Relaxed structures: In3GaSe2S2

One point defect at a time was put into In3GaSe2S2: In-on-Ga antisite (next to 1 In and 3 S); Ga-on-In antisite (next to 1 In, 1 S and 2 Se). The perfect cell has 32 atoms. Its lattice was held, and the atoms relaxed.

In3GaSe2S2 (Pm), relaxed in LDA (CP2K):
{"group": "Pm", "cell": {"a": 6.644, "b": 3.829, "c": 16.01, "beta": 90.35}, "sites": [["Ga", "1b", 0.0111, 0.5, 0.5882], ["Ga", "1b", 0.3387, 0.5, 0.0872], ["In", "1a", 0.4927, 0, 0.5852], ["In", "1a", 0.4953, 0, 0.4146], ["In", "1a", 0.8304, 0, 0.0857], ["In", "1a", 0.8344, 0, 0.9147], ["In", "1b", 0.0028, 0.5, 0.4259], ["In", "1b", 0.3327, 0.5, 0.9245], ["S", "1a", 0.1713, 0, 0.8484], ["S", "1a", 0.1846, 0, 0.1484], ["S", "1b", 0.3194, 0.5, 0.6575], ["S", "1b", 0.6507, 0.5, 0.1562], ["Se", "1a", 0.8378, 0, 0.3392], ["Se", "1a", 0.8502, 0, 0.6589], ["Se", "1b", 0.3232, 0.5, 0.3325], ["Se", "1b", 0.6581, 0.5, 0.8329]]}

A neutral In-on-Ga antisite (next to 1 In and 3 S) in In3GaSe2S2 (Pm), 32-atom cell, relaxed in r2SCAN+D3(BJ) (our DFT code):
32
Lattice="0 7.7373 0 -6.7164 3.8686 -0.0201 0.05 -3.8686 16.4228" pbc="T T T"
In -4.499 7.737 1.198
In -1.118 1.945 1.38
In -4.489 3.869 1.375
In -1.118 5.792 1.38
S -5.59 5.839 2.467
S -5.59 9.636 2.467
Se -2.255 3.869 2.738
Se -2.299 7.737 2.654
Se -0.981 1.93 5.664
S -4.551 3.869 5.673
Se -0.981 5.807 5.664
S -4.549 7.737 5.663
In -3.38 1.931 6.816
Ga -6.614 3.869 6.766
In -3.38 5.806 6.816
Ga -6.612 7.737 6.752
In -6.656 3.869 9.393
In -6.657 7.737 9.378
In -3.346 1.933 9.578
In -3.346 5.804 9.578
Se -1.046 1.94 10.779
Se -1.046 5.798 10.779
Se -4.491 3.869 10.875
Se -4.5 7.737 10.878
S -2.195 0 13.811
S -5.496 2.033 13.947
S -2.311 3.869 13.947
S -5.496 5.704 13.947
In -1.094 -1.909 15.027
In -4.403 0 15.023
In -1.094 1.909 15.027
Ga -4.436 3.869 14.978

A neutral In-on-Ga antisite (next to 1 In and 3 S) in In3GaSe2S2 (Pm), 32-atom cell, relaxed in rVV10 (our DFT code):
32
Lattice="0 7.915 0 -6.8614 3.9575 -0.0229 0.0584 -3.9575 16.2877" pbc="T T T"
In -4.6 7.915 1.225
In -1.139 1.987 1.396
In -4.595 3.957 1.399
In -1.139 5.928 1.396
S -5.714 5.972 2.501
S -5.714 9.858 2.501
Se -2.347 7.915 2.695
Se -2.303 3.958 2.769
Se -0.995 1.973 5.545
Se -0.995 5.942 5.545
S -4.644 3.957 5.572
S -4.641 7.915 5.558
In -3.444 1.974 6.722
Ga -6.753 3.958 6.678
In -3.444 5.941 6.722
Ga -6.751 7.915 6.658
In -6.803 7.915 9.331
In -6.802 3.957 9.352
In -3.412 1.977 9.532
In -3.412 5.938 9.532
Se -1.066 1.986 10.759
Se -4.582 3.957 10.843
Se -1.066 5.929 10.759
Se -4.594 7.915 10.847
S -2.236 0 13.645
S -5.605 2.08 13.77
S -2.356 3.957 13.771
S -5.605 5.835 13.77
Ga -4.527 3.957 14.823
In -1.108 -1.957 14.862
In -4.498 0 14.865
In -1.108 1.957 14.862

A neutral In-on-Ga antisite (next to 1 In and 3 S) in In3GaSe2S2 (Pm), 32-atom cell, relaxed in LDA (CP2K):
32
Lattice="0 7.658 0 -6.6437 3.829 -0.02 0.0504 -3.829 16.0104" pbc="T T T"
In -4.453 7.658 1.19
In -1.101 1.925 1.362
In -4.446 3.829 1.363
In -1.101 5.733 1.362
S -5.528 5.781 2.472
S -5.528 9.535 2.472
Se -2.274 7.658 2.648
Se -2.23 3.829 2.729
Se -0.971 1.909 5.456
S -4.5 3.829 5.468
Se -0.971 5.749 5.456
S -4.497 7.658 5.456
In -3.344 1.911 6.623
Ga -6.542 3.829 6.578
In -3.344 5.747 6.623
Ga -6.54 7.658 6.561
In -6.583 3.829 9.174
In -6.584 7.658 9.156
In -3.31 1.913 9.351
In -3.31 5.745 9.351
Se -1.034 1.921 10.567
Se -1.034 5.737 10.567
Se -4.442 3.829 10.663
Se -4.453 7.658 10.664
S -2.172 0 13.409
S -5.434 2.012 13.536
S -2.286 3.829 13.539
S -5.434 5.646 13.536
In -1.079 -1.892 14.632
In -4.359 0 14.633
In -1.079 1.892 14.632
Ga -4.389 3.829 14.591

A neutral Ga-on-In antisite (next to 1 In, 1 S and 2 Se) in In3GaSe2S2 (Pm), 32-atom cell, relaxed in r2SCAN+D3(BJ) (our DFT code):
32
Lattice="0 7.7373 0 -6.7164 3.8686 -0.0201 0.05 -3.8686 16.4228" pbc="T T T"
In -4.505 3.89 1.201
In -4.505 7.715 1.201
In -1.09 1.934 1.362
Ga -1.108 5.803 1.417
S -5.686 9.672 2.325
S -5.568 5.803 2.448
Se -2.235 3.954 2.579
Se -2.235 7.652 2.579
Se -0.987 1.934 5.655
S -4.548 3.865 5.664
Se -0.98 5.803 5.657
S -4.548 7.741 5.664
In -3.381 1.934 6.825
Ga -6.614 3.869 6.753
In -3.38 5.803 6.81
Ga -6.614 7.736 6.753
In -6.659 3.872 9.386
In -6.659 7.734 9.386
In -3.349 1.934 9.592
In -3.35 5.803 9.578
Se -1.047 1.934 10.789
Se -1.049 5.803 10.78
Se -4.501 3.873 10.884
Se -4.501 7.733 10.884
S -2.297 0.032 13.968
S -5.438 1.934 14.01
S -2.297 3.837 13.968
S -5.474 5.803 14.087
In -1.091 -1.934 15.024
Ga -4.407 0.006 14.994
Ga -4.407 3.862 14.994
In -1.108 1.934 15.2

A neutral Ga-on-In antisite (next to 1 In, 1 S and 2 Se) in In3GaSe2S2 (Pm), 32-atom cell, relaxed in rVV10 (our DFT code):
32
Lattice="0 7.915 0 -6.8614 3.9575 -0.0229 0.0584 -3.9575 16.2877" pbc="T T T"
In -4.601 3.976 1.23
In -4.601 7.897 1.23
In -1.112 1.979 1.381
Ga -1.122 5.936 1.433
S -5.806 9.894 2.365
S -5.688 5.936 2.478
Se -2.277 4.045 2.622
Se -2.277 7.827 2.622
Se -1.008 1.979 5.534
Se -1 5.936 5.538
S -4.645 3.953 5.557
S -4.645 7.919 5.557
In -3.451 1.979 6.731
Ga -6.758 3.959 6.659
In -3.45 5.936 6.715
Ga -6.758 7.914 6.659
In -6.81 3.962 9.34
In -6.81 7.91 9.34
In -3.42 1.979 9.548
In -3.422 5.936 9.531
Se -1.072 1.979 10.771
Se -1.074 5.936 10.759
Se -4.599 3.962 10.854
Se -4.599 7.91 10.854
S -2.336 0.032 13.795
S -5.542 1.979 13.836
S -2.336 3.926 13.795
S -5.577 5.936 13.904
Ga -4.493 0.004 14.839
Ga -4.493 3.954 14.839
In -1.101 -1.979 14.858
In -1.114 1.979 15.031

A neutral Ga-on-In antisite (next to 1 In, 1 S and 2 Se) in In3GaSe2S2 (Pm), 32-atom cell, relaxed in LDA (CP2K):
32
Lattice="0 7.658 0 -6.6437 3.829 -0.02 0.0504 -3.829 16.0104" pbc="T T T"
In -4.454 3.849 1.193
In -4.454 7.638 1.193
In -1.072 1.914 1.345
Ga -1.087 5.743 1.4
S -5.616 9.572 2.333
S -5.502 5.743 2.452
Se -2.208 3.913 2.575
Se -2.208 7.574 2.575
Se -0.981 1.914 5.449
S -4.5 3.825 5.458
Se -0.974 5.743 5.45
S -4.5 7.662 5.458
In -3.348 1.914 6.633
Ga -6.546 3.83 6.564
In -3.347 5.743 6.617
Ga -6.546 7.657 6.564
In -6.591 3.833 9.165
In -6.591 7.654 9.165
In -3.319 1.914 9.366
In -3.321 5.743 9.35
Se -1.039 1.914 10.576
Se -1.041 5.743 10.564
Se -4.458 3.834 10.671
Se -4.458 7.653 10.671
S -2.266 0.034 13.562
S -5.372 1.914 13.599
S -2.266 3.795 13.562
S -5.411 5.743 13.673
In -1.071 -1.914 14.626
Ga -4.359 0.006 14.604
Ga -4.359 3.823 14.604
In -1.087 1.914 14.802
